Computed properties of TaTi5C4Si2 (P3m1)

The starting structure is that of Ti3C2Si (P6_3/mmc), with 1/6 of the Ti replaced by Ta in one ordered arrangement.

r2SCAN: meta-GGA DFT (VASP), gave the structure
PET-OMAD-S: machine-learned potential, relaxed for itself

Computing times, on virtual CPUs of a shared server
Method | k-points | One run
r2SCAN (VASP) | 12×12×2 | not given
r2SCAN (GPAW) | 12×12×2 | 4.5 min on 8 CPUs
r2SCAN+rVV10 (VASP) | 12×12×2 | not given
PET-OMAD-S | n/a | under 1 s on 1 CPU
One run is the wall time to compute the 12-atom cell from scratch, at fixed geometry with those k-points, plus any analysis of its bands, orbitals and charges, which differs between methods.

The density of states is a broadened average over interpolated bands, and can be 20% or more from the value at the Fermi level itself. The formation energy's elemental references include diamond-cubic C.

The crystal is trigonal (P3m1). Its primitive cell in fractional coordinates:
a, b, c = 3.077, 3.077, 17.757 Å; α, β, γ = 90°, 90°, 120°
C 0.3333 0.6667 0.4271
C 0.6667 0.3333 0.9308
C 0.3333 0.6667 0.0746
C 0.6667 0.3333 0.5713
Si 0 0 0.7466
Si 0 0 0.2509
Ti 0.6667 0.3333 0.3646
Ti 0.3333 0.6667 0.6344
Ti 0.6667 0.3333 0.1373
Ti 0 0 0.4996
Ti 0 0 0.0014
Ta 0.3333 0.6667 0.8614

At 0 K, PET-OMAD-S finds no imaginary vibration in a supercell of 48 atoms.

Property | Method and value
Formation energy (eV/atom) | r2SCAN gives −0.919, PET-OMAD-S gives −0.889
Bulk modulus (GPa) | PET-OMAD-S gives 189
Density of states within 0.4 eV of E_F (states/eV per atom) | r2SCAN gives 0.29